Relaxed structures: CsAuF4

In CsAuF4, a fraction x of the Cs atoms was replaced by Rb. Every composition used one cell of 12 atoms with 2 of these sites, and the atoms and the lattice relaxed.

CsAuF4 (Immm), relaxed in r2SCAN (our DFT code) (doubtful: two programs disagree under PBEsol):
{"group": "Immm", "cell": {"a": 5.386, "b": 6.643, "c": 12.676}, "sites": [["Au", "2b", 0, 0.5, 0.5], ["Au", "2d", 0, 0.5, 0], ["Cs", "4i", 0, 0, 0.2162], ["F", "4g", 0, 0.2096, 0], ["F", "4j", 0, 0.5, 0.1528], ["F", "8l", 0, 0.2985, 0.3899]]}

CsAuF4 (Immm), relaxed in PBEsol (our DFT code) (doubtful: two programs disagree under PBEsol):
{"group": "Immm", "cell": {"a": 5.497, "b": 6.701, "c": 12.462}, "sites": [["Au", "2b", 0, 0.5, 0.5], ["Au", "2d", 0, 0.5, 0], ["Cs", "4i", 0, 0, 0.2168], ["F", "4g", 0, 0.2124, 0], ["F", "4j", 0, 0.5, 0.155], ["F", "8l", 0, 0.3011, 0.3879]]}

CsAuF4 (Immm), relaxed in BEEF-vdW (VASP):
{"group": "Immm", "cell": {"a": 5.807, "b": 6.938, "c": 12.907}, "sites": [["Au", "2b", 0, 0.5, 0.5], ["Au", "2d", 0, 0.5, 0], ["Cs", "4i", 0, 0, 0.2192], ["F", "4g", 0, 0.2164, 0], ["F", "4j", 0, 0.5, 0.1532], ["F", "8l", 0, 0.3031, 0.3898]]}

CsAuF4 (Immm), relaxed in r2SCAN+D3(BJ)-ATM (our DFT code):
{"group": "Immm", "cell": {"a": 5.321, "b": 6.591, "c": 12.674}, "sites": [["Au", "2b", 0, 0.5, 0.5], ["Au", "2d", 0, 0.5, 0], ["Cs", "4i", 0, 0, 0.2161], ["F", "4g", 0, 0.2076, 0], ["F", "4j", 0, 0.5, 0.1528], ["F", "8l", 0, 0.2967, 0.39]]}

CsAuF4 (Immm), relaxed in WC (SIESTA):
{"group": "Immm", "cell": {"a": 5.313, "b": 6.616, "c": 12.55}, "sites": [["Au", "2b", 0, 0.5, 0.5], ["Au", "2d", 0, 0.5, 0], ["Cs", "4i", 0, 0, 0.2153], ["F", "4g", 0, 0.205, 0], ["F", "4j", 0, 0.5, 0.1559], ["F", "8l", 0, 0.2966, 0.3868]]}

CsRbAu2F8 (Imm2), relaxed in BEEF-vdW (VASP):
{"group": "Imm2", "cell": {"a": 5.716, "b": 6.828, "c": 12.662}, "sites": [["Au", "2b", 0, 0.5, 0.503], ["Au", "2b", 0, 0.5, 0.9976], ["Cs", "2a", 0, 0, 0.219], ["F", "2b", 0, 0.5, 0.1541], ["F", "2b", 0, 0.5, 0.8418], ["F", "4d", 0, 0.2119, 0.996], ["F", "4d", 0, 0.2983, 0.6149], ["F", "4d", 0, 0.3014, 0.3903], ["Rb", "2a", 0, 0, 0.782]]}

CsRbAu2F8 (Imm2), relaxed in r2SCAN+D3(BJ)-ATM (our DFT code):
{"group": "Imm2", "cell": {"a": 5.257, "b": 6.518, "c": 12.388}, "sites": [["Au", "2b", 0, 0.5, 0.5029], ["Au", "2b", 0, 0.5, 0.9981], ["Cs", "2a", 0, 0, 0.2161], ["F", "2b", 0, 0.5, 0.1546], ["F", "2b", 0, 0.5, 0.8422], ["F", "4d", 0, 0.2044, 0.9963], ["F", "4d", 0, 0.2924, 0.6149], ["F", "4d", 0, 0.2964, 0.3897], ["Rb", "2a", 0, 0, 0.7842]]}

CsRbAu2F8 (Imm2), relaxed in WC (SIESTA):
{"group": "Imm2", "cell": {"a": 5.267, "b": 6.553, "c": 12.338}, "sites": [["Au", "2b", 0, 0.5, 0.5023], ["Au", "2b", 0, 0.5, 0.9984], ["Cs", "2a", 0, 0, 0.2152], ["F", "2b", 0, 0.5, 0.1572], ["F", "2b", 0, 0.5, 0.8401], ["F", "4d", 0, 0.2022, 0.9969], ["F", "4d", 0, 0.2932, 0.617], ["F", "4d", 0, 0.2964, 0.3867], ["Rb", "2a", 0, 0, 0.7857]]}

RbAuF4 (Immm), unstable to distortion according to a learned potential, relaxed in r2SCAN (our DFT code) (doubtful: two programs disagree under PBEsol):
{"group": "Immm", "cell": {"a": 5.196, "b": 6.492, "c": 12.108}, "sites": [["Au", "2b", 0, 0.5, 0.5], ["Au", "2d", 0, 0.5, 0], ["F", "4g", 0, 0.203, 0], ["F", "4j", 0, 0.5, 0.1598], ["F", "8l", 0, 0.2939, 0.3845], ["Rb", "4i", 0, 0, 0.2161]]}

RbAuF4 (Immm), unstable to distortion according to a learned potential, relaxed in PBEsol (our DFT code) (doubtful: two programs disagree under PBEsol):
{"group": "Immm", "cell": {"a": 5.311, "b": 6.53, "c": 12.02}, "sites": [["Au", "2b", 0, 0.5, 0.5], ["Au", "2d", 0, 0.5, 0], ["F", "4g", 0, 0.2049, 0], ["F", "4j", 0, 0.5, 0.1607], ["F", "8l", 0, 0.2959, 0.3837], ["Rb", "4i", 0, 0, 0.2167]]}

RbAuF4 (Immm), unstable to distortion according to a learned potential, relaxed in BEEF-vdW (VASP):
{"group": "Immm", "cell": {"a": 5.574, "b": 6.741, "c": 12.408}, "sites": [["Au", "2b", 0, 0.5, 0.5], ["Au", "2d", 0, 0.5, 0], ["F", "4g", 0, 0.2083, 0], ["F", "4j", 0, 0.5, 0.1593], ["F", "8l", 0, 0.2975, 0.3852], ["Rb", "4i", 0, 0, 0.2181]]}

RbAuF4 (Immm), unstable to distortion according to a learned potential, relaxed in r2SCAN+D3(BJ)-ATM (our DFT code):
{"group": "Immm", "cell": {"a": 5.14, "b": 6.459, "c": 12.078}, "sites": [["Au", "2b", 0, 0.5, 0.5], ["Au", "2d", 0, 0.5, 0], ["F", "4g", 0, 0.2018, 0], ["F", "4j", 0, 0.5, 0.1602], ["F", "8l", 0, 0.2928, 0.3843], ["Rb", "4i", 0, 0, 0.216]]}

RbAuF4 (Immm), unstable to distortion according to a learned potential, relaxed in WC (SIESTA):
{"group": "Immm", "cell": {"a": 5.166, "b": 6.494, "c": 12.106}, "sites": [["Au", "2b", 0, 0.5, 0.5], ["Au", "2d", 0, 0.5, 0], ["F", "4g", 0, 0.1995, 0], ["F", "4j", 0, 0.5, 0.1616], ["F", "8l", 0, 0.2928, 0.3826], ["Rb", "4i", 0, 0, 0.2151]]}
